Tetragonal Sc4CAs2 from first principles

This crystal was derived from Sc4CSb2 (I4/mmm) by replacing Sb by As.

Our DFT code relaxed the cell in r2SCAN, with our DFT code's soft PAW datasets, plane waves to 500 eV, Gaussian smearing of 0.1 eV. A copy was also relaxed with the hybrid HSEsol (our DFT code), PBEsol (our DFT code) and the machine-learned potential PET-OMat-S.

Computing times, on virtual CPUs of a shared AMD EPYC server
Method | k-points | One run
r2SCAN (our DFT code) | 8×8×8 | 42 s on 1 CPU
PBEsol (our DFT code) | 8×8×8 | 26 s on 1 CPU
OFR2 (VASP) | 8×8×8 | not given
r2SCAN+SOC (our DFT code) | 8×8×8 | 59 s on 2 CPUs
HSEsol (our DFT code) | 8×8×8 | 41 s on 8 CPUs
PET-OMat-S | n/a | under 1 s on 1 CPU
One run is the wall time to compute the 7-atom cell from scratch, at fixed geometry with those k-points, plus any analysis of its bands, orbitals and charges, which differs between methods.

The formation energy's elemental references include diamond-cubic C. HSEsol tends to make a metal's bands too wide and its moments too large, so a GGA is often nearer to measurement. HSEsol is HSE06's screened hybrid on PBEsol in place of PBE. The density of states is a broadened average over interpolated bands, and can be 20% or more from the value at the Fermi level itself.

The crystal is tetragonal, I4/mmm (No. 139), with a = 4.326 Å, c = 13.963 Å. Its sites are C 2a (0, 0, 0); Sc 4c (0, 1/2, 0), 4e (0, 0, 0.1630); As 4e (0, 0, 0.3594).

At 0 K, PBEsol finds no imaginary vibration at the zone centre, though PET-OMat-S finds it unstable, with imaginary vibration in a supercell of 28 atoms (down to 108i cm⁻¹).

Formation energy (eV/atom): r2SCAN gives −1.141, PBEsol gives −1.010, PET-OMat-S gives −0.966
Volume per atom (Å³): r2SCAN gives 18.66, HSEsol gives 18.12, PBEsol gives 18.15, PET-OMat-S gives 18.80
Bulk modulus (GPa): r2SCAN gives 97, PBEsol gives 98, PET-OMat-S gives 90
Density of states at E_F (states/eV per atom): r2SCAN gives 0.82, HSEsol gives 0.64, PBEsol gives 0.84
Shear modulus (GPa): r2SCAN gives 56, PBEsol gives 54, PET-OMat-S gives 48
Debye temperature from elasticity (K): r2SCAN gives 450, PBEsol gives 437, PET-OMat-S gives 414
Highest phonon at Γ (cm⁻¹): PBEsol gives 636, PET-OMat-S gives 608

It has no band gap in r2SCAN, and the states at the Fermi level are mainly Sc d. It has none in HSEsol either.